Relaxed structures: SbCl5

In SbCl5, every Sb atom was replaced by P, As or Bi. Each began in the structure of SbCl5, and the atoms and the lattice relaxed within its symmetry.

SbCl5 (P21/c), relaxed in r2SCAN+D3(BJ) (our DFT code):
{"group": "P2_1/c", "cell": {"a": 9.543, "b": 11.862, "c": 12.252, "beta": 108.49}, "sites": [["Cl", "4e", 0.0174, 0.2491, 0.0798], ["Cl", "4e", 0.0251, 0.0032, 0.7487], ["Cl", "4e", 0.2051, 0.243, 0.8639], ["Cl", "4e", 0.2108, 0.0192, 0.5543], ["Cl", "4e", 0.2124, 0.744, 0.2283], ["Cl", "4e", 0.2124, 0.5104, 0.5605], ["Cl", "4e", 0.3956, 0.5198, 0.8469], ["Cl", "4e", 0.4006, 0.746, 0.5372], ["Cl", "4e", 0.4039, 0.2468, 0.6801], ["Cl", "4e", 0.4068, 0.0162, 0.838], ["Sb", "4e", 0.184, 0.1296, 0.7039], ["Sb", "4e", 0.3766, 0.6329, 0.6864]]}

SbCl5 (P21/c), relaxed in rVV10 (our DFT code):
{"group": "P2_1/c", "cell": {"a": 9.575, "b": 11.724, "c": 12.141, "beta": 108.19}, "sites": [["Cl", "4e", 0.0101, 0.2452, 0.0762], ["Cl", "4e", 0.0198, 0.0003, 0.7495], ["Cl", "4e", 0.2035, 0.2478, 0.8674], ["Cl", "4e", 0.2058, 0.7401, 0.2283], ["Cl", "4e", 0.2066, 0.5079, 0.5567], ["Cl", "4e", 0.2093, 0.0173, 0.5487], ["Cl", "4e", 0.3937, 0.5178, 0.8514], ["Cl", "4e", 0.3998, 0.749, 0.033], ["Cl", "4e", 0.4032, 0.2479, 0.1767], ["Cl", "4e", 0.4075, 0.0125, 0.8408], ["Sb", "4e", 0.1806, 0.1309, 0.7027], ["Sb", "4e", 0.3735, 0.6338, 0.6854]]}

SbCl5 (P21/c), relaxed in HSE06+D3 (VASP):
{"group": "P2_1/c", "cell": {"a": 9.761, "b": 12.301, "c": 12.667, "beta": 108.67}, "sites": [["Cl", "4e", 0.0285, 0.2458, 0.5835], ["Cl", "4e", 0.0353, 0.0074, 0.7468], ["Cl", "4e", 0.2086, 0.2378, 0.8578], ["Cl", "4e", 0.2156, 0.0224, 0.5608], ["Cl", "4e", 0.2197, 0.5158, 0.5655], ["Cl", "4e", 0.2223, 0.7483, 0.2295], ["Cl", "4e", 0.3978, 0.5233, 0.8411], ["Cl", "4e", 0.4033, 0.7414, 0.5445], ["Cl", "4e", 0.4042, 0.2407, 0.683], ["Cl", "4e", 0.408, 0.0216, 0.8344], ["Sb", "4e", 0.1897, 0.1293, 0.704], ["Sb", "4e", 0.3799, 0.6325, 0.6875]]}

PCl5 (P21/c), relaxed in r2SCAN+D3(BJ) (our DFT code):
{"group": "P2_1/c", "cell": {"a": 10.175, "b": 11.316, "c": 11.621, "beta": 90.59}, "sites": [["Cl", "4e", 0.0015, 0.2471, 0.4099], ["Cl", "4e", 0.0948, 0.0505, 0.1929], ["Cl", "4e", 0.1452, 0.1931, 0.6963], ["Cl", "4e", 0.1487, 0.0238, 0.4396], ["Cl", "4e", 0.2171, 0.7453, 0.3475], ["Cl", "4e", 0.2547, 0.5044, 0.4388], ["Cl", "4e", 0.3327, 0.6045, 0.1609], ["Cl", "4e", 0.3344, 0.2033, 0.3607], ["Cl", "4e", 0.4924, 0.5267, 0.6808], ["Cl", "4e", 0.4981, 0.7187, 0.4044], ["P", "4e", 0.145, 0.1665, 0.3195], ["P", "4e", 0.3616, 0.6094, 0.3341]]}

PCl5 (P21/c), relaxed in rVV10 (our DFT code):
{"group": "P2_1/c", "cell": {"a": 10.079, "b": 11.182, "c": 11.492, "beta": 90.09}, "sites": [["Cl", "4e", 0.0018, 0.7492, 0.5877], ["Cl", "4e", 0.092, 0.0462, 0.1917], ["Cl", "4e", 0.1474, 0.1908, 0.6912], ["Cl", "4e", 0.1502, 0.0218, 0.4438], ["Cl", "4e", 0.2126, 0.7489, 0.3458], ["Cl", "4e", 0.2516, 0.5029, 0.4424], ["Cl", "4e", 0.3337, 0.6033, 0.1555], ["Cl", "4e", 0.3392, 0.2059, 0.3615], ["Cl", "4e", 0.4873, 0.5281, 0.6808], ["Cl", "4e", 0.4993, 0.724, 0.4062], ["P", "4e", 0.1456, 0.1673, 0.3193], ["P", "4e", 0.3615, 0.6103, 0.3336]]}

PCl5 (P21/c), relaxed in HSE06+D3 (VASP):
{"group": "P2_1/c", "cell": {"a": 10.553, "b": 11.6, "c": 11.981, "beta": 91.0}, "sites": [["Cl", "4e", 0.0051, 0.2432, 0.4053], ["Cl", "4e", 0.0979, 0.0524, 0.1976], ["Cl", "4e", 0.1428, 0.199, 0.7018], ["Cl", "4e", 0.1458, 0.0276, 0.4364], ["Cl", "4e", 0.2264, 0.7429, 0.3486], ["Cl", "4e", 0.2614, 0.5099, 0.4371], ["Cl", "4e", 0.3249, 0.2005, 0.3604], ["Cl", "4e", 0.3327, 0.6046, 0.1689], ["Cl", "4e", 0.4964, 0.7161, 0.4], ["Cl", "4e", 0.499, 0.5227, 0.6789], ["P", "4e", 0.1433, 0.165, 0.3201], ["P", "4e", 0.3632, 0.6103, 0.3352]]}

AsCl5 (P21/c), relaxed in r2SCAN+D3(BJ) (our DFT code):
{"group": "P2_1/c", "cell": {"a": 9.441, "b": 11.587, "c": 11.977, "beta": 103.14}, "sites": [["As", "4e", 0.1627, 0.1448, 0.6751], ["As", "4e", 0.3613, 0.6096, 0.6668], ["Cl", "4e", 0.011, 0.7375, 0.9311], ["Cl", "4e", 0.0496, 0.0014, 0.74], ["Cl", "4e", 0.1745, 0.2343, 0.8394], ["Cl", "4e", 0.1936, 0.5175, 0.5524], ["Cl", "4e", 0.2157, 0.0235, 0.5486], ["Cl", "4e", 0.2375, 0.7495, 0.2231], ["Cl", "4e", 0.3538, 0.2489, 0.6557], ["Cl", "4e", 0.3664, 0.5229, 0.8317], ["Cl", "4e", 0.4264, 0.7325, 0.5473], ["Cl", "4e", 0.4468, 0.0022, 0.8456]]}

AsCl5 (P21/c), relaxed in rVV10 (our DFT code):
{"group": "P2_1/c", "cell": {"a": 9.41, "b": 11.435, "c": 11.843, "beta": 103.01}, "sites": [["As", "4e", 0.1651, 0.1437, 0.676], ["As", "4e", 0.3599, 0.6117, 0.668], ["Cl", "4e", 0.0117, 0.7412, 0.9327], ["Cl", "4e", 0.0453, 0.505, 0.2405], ["Cl", "4e", 0.1766, 0.235, 0.8459], ["Cl", "4e", 0.1894, 0.5158, 0.5494], ["Cl", "4e", 0.2184, 0.0193, 0.5431], ["Cl", "4e", 0.2298, 0.7434, 0.2238], ["Cl", "4e", 0.3608, 0.2474, 0.1555], ["Cl", "4e", 0.3647, 0.5218, 0.8393], ["Cl", "4e", 0.4276, 0.7378, 0.5441], ["Cl", "4e", 0.4441, 0.5025, 0.3447]]}

AsCl5 (P21/c), held on the lattice of SbCl5, relaxed in r2SCAN+D3(BJ) (our DFT code):
{"group": "P2_1/c", "cell": {"a": 9.54, "b": 11.859, "c": 12.25, "beta": 108.46}, "sites": [["As", "4e", 0.1641, 0.1417, 0.6789], ["As", "4e", 0.3554, 0.6024, 0.6715], ["Cl", "4e", 0.02, 0.7328, 0.9276], ["Cl", "4e", 0.0588, 0.5008, 0.2395], ["Cl", "4e", 0.1752, 0.5099, 0.5608], ["Cl", "4e", 0.1917, 0.2258, 0.8452], ["Cl", "4e", 0.2061, 0.0269, 0.5511], ["Cl", "4e", 0.2425, 0.7433, 0.7259], ["Cl", "4e", 0.3512, 0.2466, 0.6637], ["Cl", "4e", 0.3803, 0.5209, 0.8386], ["Cl", "4e", 0.4008, 0.7179, 0.5449], ["Cl", "4e", 0.458, 0.5039, 0.3417]]}

AsCl5 (P21/c), held on the lattice of SbCl5, relaxed in rVV10 (our DFT code):
{"group": "P2_1/c", "cell": {"a": 9.576, "b": 11.725, "c": 12.142, "beta": 108.19}, "sites": [["As", "4e", 0.1672, 0.1405, 0.6801], ["As", "4e", 0.3532, 0.6048, 0.6733], ["Cl", "4e", 0.0203, 0.7352, 0.9269], ["Cl", "4e", 0.0595, 0.5085, 0.2409], ["Cl", "4e", 0.1701, 0.5084, 0.5612], ["Cl", "4e", 0.1953, 0.2252, 0.8524], ["Cl", "4e", 0.2088, 0.0247, 0.5452], ["Cl", "4e", 0.2365, 0.7486, 0.2261], ["Cl", "4e", 0.3568, 0.249, 0.1643], ["Cl", "4e", 0.3778, 0.5227, 0.8471], ["Cl", "4e", 0.3994, 0.7211, 0.5401], ["Cl", "4e", 0.4589, 0.5087, 0.3408]]}

AsCl5 (P21/c), held on the lattice of SbCl5, relaxed in HSE06+D3 (VASP):
{"group": "P2_1/c", "cell": {"a": 9.763, "b": 12.301, "c": 12.673, "beta": 108.68}, "sites": [["As", "4e", 0.1598, 0.142, 0.6754], ["As", "4e", 0.3516, 0.5971, 0.6696], ["Cl", "4e", 0.023, 0.7247, 0.9286], ["Cl", "4e", 0.0661, 0.0044, 0.7379], ["Cl", "4e", 0.1749, 0.5102, 0.5622], ["Cl", "4e", 0.1864, 0.2242, 0.8343], ["Cl", "4e", 0.2045, 0.0303, 0.5559], ["Cl", "4e", 0.244, 0.732, 0.7238], ["Cl", "4e", 0.3392, 0.2427, 0.6601], ["Cl", "4e", 0.3792, 0.5201, 0.8306], ["Cl", "4e", 0.4001, 0.7104, 0.5526], ["Cl", "4e", 0.4682, 0.504, 0.3434]]}
